Co5B2Si2 (P63/mmc)

The starting structure is that of Rh5B4 (P63/mmc), with Rh replaced by Co, and the B on one of its sites replaced by Si.

Method
VASP relaxed the atoms and the lattice in PBE, with PBE PAW potentials (B, Si, Co), a 520 eV cutoff, Gaussian smearing of 0.1 eV and 9×9×2 k-points along the computed cell's own vectors. The spins are collinear and spin–orbit coupling is left out, so no moment has an orbital part. An atom's moment is the part within a sphere round it, so the atoms' moments needn't add up to the cell's.

Computing times, on virtual CPUs of a shared Intel Xeon server
Method | k-points | Work | Runs | Total CPU time
PBE (VASP) | 9×9×2 | 1 cell of 18 atoms, relaxed | 5 | 1.7 h
A total includes any relaxation, mostly from another method's geometry, and further runs for band edges, spin states, other properties or references, whose cells and meshes can differ.

The PBE formation energy is against the pure elements, each relaxed by the same method, and has no fitted corrections. In a test on known compounds, such values lay typically 0.05 eV per atom from measured enthalpies, and over 0.18 in one case of ten. It doesn't show whether the crystal is stable against other compounds.

Results
Property | Method and value
Net spin moment of the 18-atom cell | PBE gives 0.00 μB
Formation energy | PBE gives −0.134 eV/atom
Volume | PBE gives 10.44 Å³ per atom

In PBE the state given has no atom with a moment of 0.1 μB or more, and no gap or one of under 0.1 eV. Its spins started with sizes of 2.5 μB on Co. The crystal was first relaxed from a start with parallel spins, and two other patterns of signs were then tried at that geometry. Both ended with much the same moments as the first. An order that wasn't tried may lie lower. The relaxation kept the symmetry of the atoms and their starting spins. Any distortions of under 0.02 Å were then averaged out.

Structure
The crystal is hexagonal, P63/mmc (No. 194), with a = 3.443 Å, c = 18.302 Å. These and the sites are of the conventional cell, and the computed one has 18 atoms.

Element | Site | Position | Spin moment in PBE (μB)
B | 4f | 2/3, 1/3, 0.0672 | 0.00
Si | 4f | 2/3, 1/3, 0.1834 | 0.00
Co | 4e | 0, 0, 0.1306 | 0.00
Co | 4f | 1/3, 2/3, 0.0418 | 0.00
Co | 2c | 1/3, 2/3, 1/4 | 0.00